Orthorhombic La5Ga2 from first principles

The starting structure is a calculated one from the Alexandria database (agm005531369).

How was it computed?
We optimised the atoms and lattice with plane-wave r2SCAN in our DFT code, keeping the symmetry. We then ran the hybrid HSE06 (our DFT code) on the result. For comparison we relaxed it with PBEsol (our DFT code) and the machine-learned potential MACE-MPA-0.

Computing times, on virtual CPUs of a shared AMD EPYC server
Method | k-points | One run
r2SCAN (our DFT code) | 6×6×6 | 1.9 min on 2 CPUs
r2SCAN (VASP) | 6×6×6 | not given
PBEsol (our DFT code) | 6×6×6 | 2.6 min on 1 CPU
r2SCAN+SOC (our DFT code) | 6×6×6 | 2 min on 6 CPUs
HSE06 (our DFT code) | 6×6×6 | 82 s on 16 CPUs
HSE12s (our DFT code) | 6×6×6 | 79 s on 16 CPUs
MACE-MPA-0 | n/a | under 1 s on 1 CPU
One run is the wall time to compute the 14-atom cell from scratch, at fixed geometry with those k-points, plus any analysis of its bands, orbitals and charges, which differs between methods.

HSE06 tends to make a metal's bands too wide and its moments too large, so a GGA is often nearer to measurement. The density of states is a broadened average over interpolated bands, and can be 20% or more from the value at the Fermi level itself.

Where are the atoms?
The crystal is orthorhombic (Ibam). Its primitive cell in extended XYZ format, in Å:
14
Lattice="-4.0737 7.6381 3.4174 4.0737 -7.6381 3.4174 4.0737 7.6381 -3.4174" pbc="T T T"
Ga 5.988 1.909 0
Ga -1.914 5.729 3.417
Ga 1.914 5.729 0
Ga 2.159 1.909 3.417
La 0 0 5.126
La 0 0 1.709
La 0 3.707 5.126
La 4.074 3.931 -1.709
La 4.074 3.931 1.709
La 0 3.707 1.709
La 1.284 6.473 3.417
La 2.79 1.165 0
La 1.284 8.803 0
La 2.79 -1.165 3.417

What is known of its stability?
At 0 K, PBEsol finds almost no stiffness against one strain.

What does the calculation predict?
Method | Formation energy (eV/atom) | Volume per atom (Å³) | Density of states within 0.4 eV of E_F (states/eV per atom) | Highest phonon at Γ (cm⁻¹)
r2SCAN | −0.395 | 30.38 | 1.08 | n/a
HSE06 | n/a | n/a | 0.88 | n/a
PBEsol | −0.342 | 28.58 | 1.16 | 147
MACE-MPA-0 | −0.340 | 30.34 | n/a | 124

It has no band gap in r2SCAN, and the states at the Fermi level are mainly La d. It has none in HSE06 or HSE12s either.